SbAsF6 (Pm)

The starting structure is that of SbF3 (Ama2), with half of the Sb replaced by As in one ordered arrangement.

Structure relaxed by PBE+D3(BJ) in the program VASP. Also run on that structure: the hybrid PBE0@PBE (GPAW). Relaxed separately: the machine-learned potential PET-MAD-S 1.6+D3(BJ).

Computing times, on virtual CPUs of a shared server
Method | k-points | One run
PBE+D3(BJ) (VASP) | 7×4×6 | not given
mBJ (VASP) | 7×4×6 | not given
PBE0@PBE (GPAW) | 4×2×4 | 4.5 min on 2 CPUs
PET-MAD-S 1.6+D3(BJ) | n/a | under 1 s on 1 CPU
One run is the wall time to compute the 8-atom cell from scratch, at fixed geometry with those k-points, plus any analysis of its bands, orbitals and charges, which differs between methods.

The crystal is monoclinic, Pm (No. 6), with a = 4.381 Å, b = 7.186 Å, c = 4.470 Å, β = 111.9°. Its sites are F 1a (0.623, 0, 0.682), 1b (0.686, 1/2, 0.590), 2c (0.427, 0.325, 0.046), 2c (0.040, 0.188, 0.419); As 1b (0.739, 1/2, 0.213); Sb 1a (0.195, 0, 0.763). Sb has 3 F at 1.97 to 2.04 Å; As has 3 F at 1.78 to 1.80 Å.

At 0 K, PET-MAD-S 1.6+D3(BJ) finds it unstable, with imaginary vibration in a supercell of 32 atoms (down to 31i cm⁻¹).

Property | Method and value
Band gap (eV) | PBE+D3(BJ) gives 4.68, PBE0@PBE gives 6.64
Formation energy (eV/atom) | PBE+D3(BJ) gives −2.232, PET-MAD-S 1.6+D3(BJ) gives −2.376
Volume per atom (Å³) | PBE+D3(BJ) gives 16.32, PET-MAD-S 1.6+D3(BJ) gives 15.89
Bulk modulus (GPa) | PET-MAD-S 1.6+D3(BJ) gives 19
Harmonic-mean electron mass (m_e) | PBE+D3(BJ) gives 1.671

In PBE+D3(BJ) the gap is indirect; the valence edge is mainly F p and Sb s; the conduction edge is mainly Sb p and As p. Local-orbital optB88-vdW in the program CP2K has no result, as its relaxation didn't settle in 14 steps.